Relaxed structures: CuGaPCl

The amount of Si in CuGaPCl was varied, by putting it in place of one Ga atom in cells of 32 and 16 atoms. In each cell the atoms and the lattice relaxed.

Si substituting for Ga in CuGaPCl (I212121), 12.5% Si, spin-polarized, relaxed in PBE (VASP):
32
Lattice="5.6525 -5.6465 0 -5.7557 -5.7531 0 0.0516 5.6998 -11.2986" pbc="T T T"
P 4.255 0.087 -11.205
P 1.475 2.816 -11.205
Ga 0.035 -4.219 -10.295
Cu 3.113 -1.573 -10.29
Cu -3.139 -1.277 -10.29
Ga -0.061 1.369 -10.295
Cl 1.237 -5.711 -8.618
Cl -1.263 2.861 -8.618
Cl -1.116 -2.84 -8.44
Cl 1.09 -0.01 -8.44
Ga -0.065 -7.125 -7.094
Ga -0.013 -1.425 -6.8
Cu -2.891 -4.301 -6.663
Cu 2.813 -4.248 -5.857
P -1.452 -5.734 -5.85
P -4.329 -2.869 -5.85
P 1.242 -2.667 -5.256
P -1.268 -0.183 -5.256
Cu 0.379 -4.708 -5.171
Cu -0.405 1.858 -5.171
Ga 2.19 -6.545 -5.006
Ga 3.436 -1.951 -5.006
Cl 1.551 -5.732 -2.612
Cl 4.076 -2.764 -2.612
Cl -4.045 -5.467 -2.488
Cl -1.736 -3.136 -2.488
Si -2.891 -4.302 -1.177
Ga 2.813 -4.248 -1.134
Cu -0.065 -7.125 -0.901
Cu -0.013 -1.425 -0.687
P 1.496 -8.484 -0.004
P -1.625 -5.765 -0.004

Si substituting for Ga in CuGaPCl (I212121), 25% Si, relaxed in PBE (VASP):
16
Lattice="-2.7322 2.8417 -5.8017 2.7322 -2.8417 -5.8017 -5.6748 -5.9039 0" pbc="T T T"
Ga -5.014 -5.071 -10.907
Cl -4.482 -5.91 -8.426
Cl -1.245 -2.891 -8.426
Ga -0.026 -1.448 -6.931
Cu -2.864 -4.4 -6.687
P -1.402 -5.932 -6.002
P -4.326 -2.868 -6.002
Cu -2.759 1.393 -5.977
P 1.187 -2.688 -5.367
P -1.239 -0.209 -5.367
Cu 0.283 -4.717 -5.244
Cu -6.01 -4.084 -5.244
Ga -3.445 -0.888 -5.105
Cl -4.015 -5.584 -2.808
Cl -1.713 -3.217 -2.808
Si -2.864 -4.4 -1.527
